Crystal record: Ta3TiCu6Ga2 (Cm)

Ta3TiCu6Ga2 was derived from Ti2Cu3Al (Cmmm; itself made from TiCu by substitution) by replacing Al by Ga, then replacing 75% of the Ti by Ta in an ordered pattern.

Method
r2SCAN: meta-GGA DFT (our DFT code), gave the structure
HSE06: hybrid DFT (our DFT code), relaxed for itself
PET-OMat-S: machine-learned potential, relaxed for itself

Computing times, on virtual CPUs of a shared AMD EPYC server
Method | k-points | One run
r2SCAN (our DFT code) | 7×7×6 | 3.8 min on 1 CPU
r2SCAN (VASP) | 7×7×6 | not given
v2-sregTM (VASP) | 7×7×6 | not given
r2SCAN (our DFT code, second run) | 7×7×6 | 2.5 min on 1 CPU
HSE06 (our DFT code) | 7×7×6 | 2.3 min on 12 CPUs
PET-OMat-S | n/a | under 1 s on 1 CPU
PBEsol+DMFT (w2dynamics) | 6×6×6 | not given
One run is the wall time to compute the 12-atom cell from scratch, at fixed geometry with those k-points, plus any analysis of its bands, orbitals and charges, which differs between methods. DMFT's k-points and times are for primitive cells, which can have fewer atoms, and one run covers its bands and all the iterations of its loop.

HSE06 tends to make a metal's bands too wide and its moments too large, so a GGA is often nearer to measurement. The density of states is a broadened average over interpolated bands, and can be 20% or more from the value at the Fermi level itself.

Structure
The crystal is monoclinic (Cm). Its primitive cell in extended XYZ format, in Å:
12
Lattice="3.7488 -0.0022 3.8248 -3.7488 0.0022 3.8248 1.8778 -5.9649 0" pbc="T T T"
Ga 3.736 -0.023 3.825
Ga 1.891 -5.929 3.825
Ta -1.836 -1.933 3.825
Ta 1.837 -1.966 3.825
Ta -0.027 -4.017 3.825
Ti 3.783 -3.989 3.825
Cu 3.751 -5.963 1.934
Cu 3.751 -5.963 5.716
Cu 1.877 -3.941 1.926
Cu 1.877 -3.941 5.723
Cu 0.001 -2.047 5.769
Cu 0.001 -2.047 1.881

Stability
At 0 K, PET-OMat-S finds no imaginary vibration in a supercell of 48 atoms. In r2SCAN it is unstable against its elements.

Properties
Formation energy (eV/atom): r2SCAN gives 0.021, HSE06 gives 0.061, PET-OMat-S gives 0.019
Volume per atom (Å³): r2SCAN gives 14.25, HSE06 gives 14.58, PET-OMat-S gives 14.57
Bulk modulus (GPa): PET-OMat-S gives 137
Density of states within 0.4 eV of E_F (states/eV per atom): r2SCAN gives 0.81, HSE06 gives 0.64

It has no band gap in r2SCAN. It has none in HSE06 either. Dynamical mean-field theory (PBEsol+DMFT in w2dynamics; U = 3.7 eV and J = 0.57 eV on Ti d) describes the paramagnet at 600 K. Such results depend on U and J. The paramagnet is a Fermi liquid. It has a mass enhancement of 1.1 and no large unscreened d moment.